Relaxed structures: ZrTiN2

Films of ZrTiN2 with (100) faces were cut to different thicknesses. Each has the bulk's composition, and bare surfaces. Indices refer to the conventional cell of the ordered crystal (Pmmn). On the hexagonal axes of the simpler crystal in which Ti and Zr aren't told apart, (100) is of the type {11-20}. The in-plane lattice was held at the bulk's, and all atoms relaxed.

ZrTiN2 (Pmmn), relaxed in PBE (VASP):
{"group": "Pmmn", "origin": 2, "cell": {"a": 3.084, "b": 5.324, "c": 5.307}, "sites": [["N", "4e", 0.25, 0.0035, 0.2638], ["Ti", "2b", 0.25, 0.75, 0.582], ["Zr", "2a", 0.25, 0.25, 0.9135]]}

The (100) surface of ZrTiN2 (Pmmn), 4.6 Å film, relaxed in PBE (VASP):
12
Lattice="5.3244 0 0 0 5.3071 0 0 0 16.0836" pbc="T T F"
Zr 0 0.184 6.508
N 1.31 3.888 6.605
N 4.015 3.888 6.605
Ti 2.662 2.512 6.718
N 1.299 1.391 8.042
N 4.026 1.391 8.042
Ti 0 3.039 8.042
Zr 2.662 4.953 8.042
Ti 2.662 2.512 9.365
N 1.31 3.888 9.478
N 4.015 3.888 9.478
Zr 0 0.184 9.576

The (100) surface of ZrTiN2 (Pmmn), 6.2 Å film, relaxed in PBE (VASP):
16
Lattice="5.3244 0 0 0 5.3071 0 0 0 17.6255" pbc="T T F"
Zr 0 0.111 6.431
N 1.316 3.877 6.664
N 4.008 3.877 6.664
Ti 2.662 2.433 6.793
N 1.318 1.363 7.908
N 4.007 1.363 7.908
Ti 0 3.012 8
Zr 2.662 4.898 8.082
Zr 0 0.409 9.544
Ti 2.662 2.295 9.626
N 1.345 3.944 9.717
N 3.98 3.944 9.717
Ti 0 2.874 10.833
N 1.346 1.431 10.962
N 3.978 1.431 10.962
Zr 2.662 5.196 11.195

The (100) surface of ZrTiN2 (Pmmn), 7.7 Å film, relaxed in PBE (VASP):
20
Lattice="5.3244 0 0 0 5.3071 0 0 0 19.1673" pbc="T T F"
Zr 0 0.166 6.445
N 1.304 3.887 6.639
N 4.02 3.887 6.639
Ti 2.662 2.455 6.778
N 1.315 1.393 7.968
N 4.009 1.393 7.968
Ti 0 3.08 8.049
Zr 2.662 4.911 8.022
Zr 0 0.452 9.584
Ti 2.662 2.301 9.584
N 1.32 3.924 9.584
N 4.005 3.924 9.584
Ti 0 3.08 11.118
Zr 2.662 4.911 11.145
N 1.315 1.393 11.2
N 4.009 1.393 11.2
Ti 2.662 2.455 12.389
N 1.304 3.887 12.528
N 4.02 3.887 12.528
Zr 0 0.166 12.723

The (100) surface of ZrTiN2 (Pmmn), 9.3 Å film, relaxed in PBE (VASP):
24
Lattice="5.3244 0 0 0 5.3071 0 0 0 20.7091" pbc="T T F"
Zr 0 0.136 6.438
N 1.306 3.865 6.647
N 4.019 3.865 6.647
Ti 2.662 2.427 6.771
N 1.322 1.371 7.954
N 4.002 1.371 7.954
Ti 0 3.066 8.049
Zr 2.662 4.875 8.032
Zr 0 0.435 9.541
Ti 2.662 2.248 9.604
N 1.319 3.907 9.62
N 4.006 3.907 9.62
N 1.343 1.401 11.089
N 3.981 1.401 11.089
Ti 0 3.059 11.105
Zr 2.662 4.872 11.168
Zr 0 0.432 12.677
Ti 2.662 2.242 12.66
N 1.34 3.936 12.755
N 3.984 3.936 12.755
Ti 0 2.88 13.938
N 1.357 1.443 14.062
N 3.968 1.443 14.062
Zr 2.662 5.171 14.271
